Relaxed structures: Ca2CuO3

Hydrostatic pressure was applied to Ca2CuO3. The atoms and the lattice relaxed at each pressure.

Ca2CuO3 (Immm), relaxed in r2SCAN (our DFT code):
{"group": "Immm", "cell": {"a": 3.248, "b": 3.785, "c": 12.098}, "sites": [["Ca", "4i", 0, 0, 0.3509], ["Cu", "2a", 0, 0, 0], ["O", "2d", 0, 0.5, 0], ["O", "4i", 0, 0, 0.1601]]}

Ca2CuO3 (Immm), relaxed in HSE06 (our DFT code):
{"group": "Immm", "cell": {"a": 3.255, "b": 3.798, "c": 12.104}, "sites": [["Ca", "4i", 0, 0, 0.3507], ["Cu", "2a", 0, 0, 0], ["O", "2d", 0, 0.5, 0], ["O", "4i", 0, 0, 0.1599]]}

Ca2CuO3 (Immm), relaxed in WC (SIESTA):
{"group": "Immm", "cell": {"a": 3.235, "b": 3.788, "c": 12.08}, "sites": [["Ca", "4i", 0, 0, 0.3506], ["Cu", "2a", 0, 0, 0], ["O", "2d", 0, 0.5, 0], ["O", "4i", 0, 0, 0.1607]]}

Ca2CuO3 (Immm), at 5 GPa, relaxed in r2SCAN (our DFT code):
{"group": "Immm", "cell": {"a": 3.184, "b": 3.747, "c": 11.996}, "sites": [["Ca", "4i", 0, 0, 0.3507], ["Cu", "2a", 0, 0, 0], ["O", "2d", 0, 0.5, 0], ["O", "4i", 0, 0, 0.1605]]}

Ca2CuO3 (Immm), at 5 GPa, relaxed in PBEsol (our DFT code):
{"group": "Immm", "cell": {"a": 3.166, "b": 3.737, "c": 11.905}, "sites": [["Ca", "4i", 0, 0, 0.3508], ["Cu", "2a", 0, 0, 0], ["O", "2d", 0, 0.5, 0], ["O", "4i", 0, 0, 0.1609]]}

Ca2CuO3 (Immm), at 5 GPa, relaxed in HSE06 (our DFT code):
{"group": "Immm", "cell": {"a": 3.19, "b": 3.758, "c": 11.999}, "sites": [["Ca", "4i", 0, 0, 0.3505], ["Cu", "2a", 0, 0, 0], ["O", "2d", 0, 0.5, 0], ["O", "4i", 0, 0, 0.1603]]}

Ca2CuO3 (Immm), at 5 GPa, relaxed in WC (SIESTA):
{"group": "Immm", "cell": {"a": 3.169, "b": 3.75, "c": 11.974}, "sites": [["Ca", "4i", 0, 0, 0.3505], ["Cu", "2a", 0, 0, 0], ["O", "2d", 0, 0.5, 0], ["O", "4i", 0, 0, 0.1612]]}

Ca2CuO3 (Immm), at 10 GPa, relaxed in r2SCAN (our DFT code):
{"group": "Immm", "cell": {"a": 3.129, "b": 3.716, "c": 11.905}, "sites": [["Ca", "4i", 0, 0, 0.3505], ["Cu", "2a", 0, 0, 0], ["O", "2d", 0, 0.5, 0], ["O", "4i", 0, 0, 0.1609]]}

Ca2CuO3 (Immm), at 10 GPa, relaxed in PBEsol (our DFT code):
{"group": "Immm", "cell": {"a": 3.11, "b": 3.706, "c": 11.817}, "sites": [["Ca", "4i", 0, 0, 0.3506], ["Cu", "2a", 0, 0, 0], ["O", "2d", 0, 0.5, 0], ["O", "4i", 0, 0, 0.1613]]}

Ca2CuO3 (Immm), at 10 GPa, relaxed in HSE06 (our DFT code):
{"group": "Immm", "cell": {"a": 3.134, "b": 3.725, "c": 11.906}, "sites": [["Ca", "4i", 0, 0, 0.3503], ["Cu", "2a", 0, 0, 0], ["O", "2d", 0, 0.5, 0], ["O", "4i", 0, 0, 0.1607]]}

Ca2CuO3 (Immm), at 10 GPa, relaxed in WC (SIESTA):
{"group": "Immm", "cell": {"a": 3.112, "b": 3.72, "c": 11.884}, "sites": [["Ca", "4i", 0, 0, 0.3503], ["Cu", "2a", 0, 0, 0], ["O", "2d", 0, 0.5, 0], ["O", "4i", 0, 0, 0.1615]]}

Ca2CuO3 (Immm), at 15 GPa, relaxed in r2SCAN (our DFT code):
{"group": "Immm", "cell": {"a": 3.08, "b": 3.69, "c": 11.824}, "sites": [["Ca", "4i", 0, 0, 0.3503], ["Cu", "2a", 0, 0, 0], ["O", "2d", 0, 0.5, 0], ["O", "4i", 0, 0, 0.1612]]}

Ca2CuO3 (Immm), at 15 GPa, relaxed in PBEsol (our DFT code):
{"group": "Immm", "cell": {"a": 3.06, "b": 3.679, "c": 11.739}, "sites": [["Ca", "4i", 0, 0, 0.3504], ["Cu", "2a", 0, 0, 0], ["O", "2d", 0, 0.5, 0], ["O", "4i", 0, 0, 0.1616]]}

Ca2CuO3 (Immm), at 15 GPa, relaxed in HSE06 (our DFT code):
{"group": "Immm", "cell": {"a": 3.084, "b": 3.698, "c": 11.824}, "sites": [["Ca", "4i", 0, 0, 0.3502], ["Cu", "2a", 0, 0, 0], ["O", "2d", 0, 0.5, 0], ["O", "4i", 0, 0, 0.161]]}

Ca2CuO3 (Immm), at 15 GPa, relaxed in WC (SIESTA):
{"group": "Immm", "cell": {"a": 3.062, "b": 3.693, "c": 11.802}, "sites": [["Ca", "4i", 0, 0, 0.3501], ["Cu", "2a", 0, 0, 0], ["O", "2d", 0, 0.5, 0], ["O", "4i", 0, 0, 0.1618]]}

Ca2CuO3 (Immm), at 20 GPa, relaxed in r2SCAN (our DFT code):
{"group": "Immm", "cell": {"a": 3.037, "b": 3.667, "c": 11.75}, "sites": [["Ca", "4i", 0, 0, 0.3502], ["Cu", "2a", 0, 0, 0], ["O", "2d", 0, 0.5, 0], ["O", "4i", 0, 0, 0.1615]]}

Ca2CuO3 (Immm), at 20 GPa, relaxed in PBEsol (our DFT code):
{"group": "Immm", "cell": {"a": 3.016, "b": 3.656, "c": 11.668}, "sites": [["Ca", "4i", 0, 0, 0.3503], ["Cu", "2a", 0, 0, 0], ["O", "2d", 0, 0.5, 0], ["O", "4i", 0, 0, 0.1619]]}

Ca2CuO3 (Immm), at 20 GPa, relaxed in HSE06 (our DFT code):
{"group": "Immm", "cell": {"a": 3.04, "b": 3.674, "c": 11.749}, "sites": [["Ca", "4i", 0, 0, 0.35], ["Cu", "2a", 0, 0, 0], ["O", "2d", 0, 0.5, 0], ["O", "4i", 0, 0, 0.1613]]}

Ca2CuO3 (Immm), at 20 GPa, relaxed in WC (SIESTA):
{"group": "Immm", "cell": {"a": 3.017, "b": 3.67, "c": 11.73}, "sites": [["Ca", "4i", 0, 0, 0.35], ["Cu", "2a", 0, 0, 0], ["O", "2d", 0, 0.5, 0], ["O", "4i", 0, 0, 0.1621]]}
